Monoclinic Ba3CaZn2N2Sb2 from first principles

This crystal was derived from Sr2ZnNSb (P21/m) by replacing Sr by Ca, then replacing 75% of the Ca by Ba in an ordered pattern.

HSE06: hybrid DFT (VASP), gave the structure
r2SCAN: meta-GGA DFT (VASP), relaxed for itself
MACE-MPA-0: machine-learned potential, relaxed for itself

Computing times, on virtual CPUs of a shared Intel Xeon server
Method | k-points | One run
HSE06 (VASP) | 3×4×2 | 7.8 min on 16 CPUs
r2SCAN (VASP) | 4×6×3 | 4.7 min on 6 CPUs
SCAN (VASP) | 4×6×3 | 15 min on 2 CPUs
mTASK (VASP) | 4×6×3 | 50 min on 2 CPUs
r2SCANh (VASP) | 2×4×2 | 4.6 min on 12 CPUs
MACE-MPA-0 | n/a | under 1 s on 1 CPU
One run is the wall time to compute the 10-atom cell from scratch, at fixed geometry with those k-points, plus any analysis of its bands, orbitals and charges, which differs between methods. Semilocal runs correct the energies, forces and stresses of HSE06 (VASP) for a coarse k-mesh, and a single run's time leaves them out.

Spin-orbit coupling is left out of the properties listed below, though the crystal holds Sb. The HSE06 k-mesh is coarse, which can put its gap about 0.05 eV off.

The crystal is monoclinic (Pm). Its primitive cell in fractional coordinates:
a, b, c = 7.295, 4.291, 9.2 Å; α, β, γ = 90°, 108.79°, 90°
N 0.8314 0.75 0.8467
N 0.1609 0.25 0.164
Zn 0.5553 0.75 0.7791
Zn 0.4416 0.25 0.2329
Ba 0.1796 0.75 0.3656
Ba 0.8018 0.25 0.6316
Ba 0.1995 0.75 0.965
Ca 0.8268 0.25 0.03
Sb 0.6676 0.75 0.2841
Sb 0.3354 0.25 0.701

At 0 K, MACE-MPA-0 finds no imaginary vibration in a supercell of 80 atoms. Its HSE06 energy of mixing from Ca2ZnNSb and Ba2ZnNSb in the P21/m structure is +15 meV/atom.

Property | Method and value
Band gap (eV) | HSE06 gives 0.99, r2SCAN gives 0.62
Formation energy (eV/atom) | HSE06 gives −0.795, r2SCAN gives −0.905, MACE-MPA-0 gives −0.725
Volume per atom (Å³) | HSE06 gives 27.27, r2SCAN gives 27.26, MACE-MPA-0 gives 27.28
Bulk modulus (GPa) | MACE-MPA-0 gives 38
Harmonic-mean electron mass (m_e) | r2SCAN gives 0.794

In HSE06 the gap is indirect. mTASK in the program VASP disagrees on the band gap, giving 1.36 eV. PBEsol in the program Quantum ESPRESSO disagrees on the band gap, giving 0.28 eV.